Relaxed structures: SrMgCuSb2

Films of SrMgCuSb2 with (11-20) faces were cut to different thicknesses. Each has the bulk's composition, and bare surfaces. The in-plane lattice was held at the bulk's, and all atoms relaxed.

The (11-20) surface of SrMgCuSb2 (P3m1), 4.4 Å film, relaxed in PBEsol (VASP):
10
Lattice="7.8468 0 0 0 7.7014 0 0 0 15.2227" pbc="T T F"
Sb 5.829 6.371 6.135
Sr 7.667 1.436 6.501
Cu 3.29 6.143 6.794
Sb 1.983 3.878 6.905
Mg 4.772 3.993 7.02
Mg 4.772 0.142 8.203
Sb 1.983 0.027 8.318
Cu 3.29 2.292 8.428
Sr 7.667 5.286 8.721
Sb 5.829 2.521 9.087

The (11-20) surface of SrMgCuSb2 (P3m1), 6.7 Å film, relaxed in PBEsol (VASP):
15
Lattice="7.8468 0 0 0 7.7014 0 0 0 17.4454" pbc="T T F"
Sb 5.542 6.57 6.147
Sr 0.043 1.159 6.407
Mg 4.75 4.072 6.918
Sb 1.975 3.824 7.229
Cu 3.154 6.168 7.169
Sb 2.011 0.164 8.723
Cu 3.486 2.299 8.723
Sb 6.103 2.443 8.723
Sr 7.54 5.504 8.723
Mg 4.858 7.614 8.723
Sb 1.975 3.824 10.217
Cu 3.154 6.168 10.277
Mg 4.75 4.072 10.528
Sr 0.043 1.159 11.039
Sb 5.542 6.57 11.299

The (11-20) surface of SrMgCuSb2 (P3m1), 8.9 Å film, relaxed in PBEsol (VASP):
20
Lattice="7.8468 0 0 0 7.7014 0 0 0 19.6681" pbc="T T F"
Sb 5.388 6.716 6.225
Sr 0.259 1.037 6.714
Mg 4.7 4.118 6.735
Sb 2.001 3.789 7.167
Cu 3.067 6.175 7.44
Sr 7.533 5.39 8.519
Sb 5.98 2.53 8.556
Cu 3.376 2.288 8.818
Mg 4.869 7.666 8.827
Sb 2.061 0.082 9.311
Sb 2.061 3.932 10.357
Mg 4.869 3.815 10.842
Cu 3.376 6.139 10.85
Sr 7.533 1.539 11.149
Sb 5.98 6.381 11.112
Cu 3.067 2.325 12.228
Sb 2.001 7.639 12.501
Mg 4.7 0.267 12.933
Sr 0.259 4.888 12.954
Sb 5.388 2.865 13.443
